Relaxed structures: W2ZnO4

In W2ZnO4, every O atom was replaced by S or Se. Each began in the structure of W2ZnO4, and the atoms and the lattice relaxed within its symmetry.

W2ZnO4 (Fd-3m), relaxed in r2SCAN (our DFT code):
{"group": "Fd-3m", "origin": 2, "cell": {"a": 8.523}, "sites": [["O", "32e", 0.0012, 0.0012, 0.7488], ["W", "16d", 0, 0, 0.5], ["Zn", "8a", 0.125, 0.125, 0.125]]}

W2ZnO4 (Fd-3m), relaxed in PBEsol (our DFT code):
{"group": "Fd-3m", "origin": 2, "cell": {"a": 8.494}, "sites": [["O", "32e", 0.0013, 0.0013, 0.2487], ["W", "16c", 0, 0, 0], ["Zn", "8b", 0.125, 0.125, 0.625]]}

W2ZnO4 (Fd-3m), relaxed in MS-B86bl (VASP):
{"group": "Fd-3m", "origin": 2, "cell": {"a": 8.569}, "sites": [["O", "32e", 0.0012, 0.0012, 0.7488], ["W", "16d", 0, 0, 0.5], ["Zn", "8a", 0.125, 0.125, 0.125]]}

W2ZnO4 (Fd-3m), relaxed in HSE06 (our DFT code):
{"group": "Fd-3m", "origin": 2, "cell": {"a": 8.503}, "sites": [["O", "32e", 0.0016, 0.0016, 0.7484], ["W", "16d", 0, 0, 0.5], ["Zn", "8a", 0.125, 0.125, 0.125]]}

W2ZnS4 (Fd-3m), unstable to distortion according to a learned potential, relaxed in PBEsol (our DFT code):
{"group": "Fd-3m", "origin": 2, "cell": {"a": 9.918}, "sites": [["S", "32e", 0.0052, 0.0052, 0.2448], ["W", "16c", 0, 0, 0], ["Zn", "8b", 0.125, 0.125, 0.625]]}

W2ZnS4 (Fd-3m), unstable to distortion according to a learned potential, relaxed in HSE06 (our DFT code):
{"group": "Fd-3m", "origin": 2, "cell": {"a": 9.991}, "sites": [["S", "32e", 0.0064, 0.0064, 0.2436], ["W", "16c", 0, 0, 0], ["Zn", "8b", 0.125, 0.125, 0.625]]}

W2ZnSe4 (Fd-3m), unstable to distortion according to a learned potential, relaxed in PBEsol (our DFT code):
{"group": "Fd-3m", "origin": 2, "cell": {"a": 10.453}, "sites": [["Se", "32e", 0.0056, 0.0056, 0.2444], ["W", "16c", 0, 0, 0], ["Zn", "8b", 0.125, 0.125, 0.625]]}

W2ZnSe4 (Fd-3m), unstable to distortion according to a learned potential, relaxed in MS-B86bl (VASP):
{"group": "Fd-3m", "origin": 2, "cell": {"a": 10.537}, "sites": [["Se", "32e", 0.0063, 0.0063, 0.7437], ["W", "16d", 0, 0, 0.5], ["Zn", "8a", 0.125, 0.125, 0.125]]}

W2ZnSe4 (Fd-3m), unstable to distortion according to a learned potential, relaxed in HSE06 (our DFT code):
{"group": "Fd-3m", "origin": 2, "cell": {"a": 10.529}, "sites": [["Se", "32e", 0.0068, 0.0068, 0.7432], ["W", "16d", 0, 0, 0.5], ["Zn", "8a", 0.125, 0.125, 0.125]]}
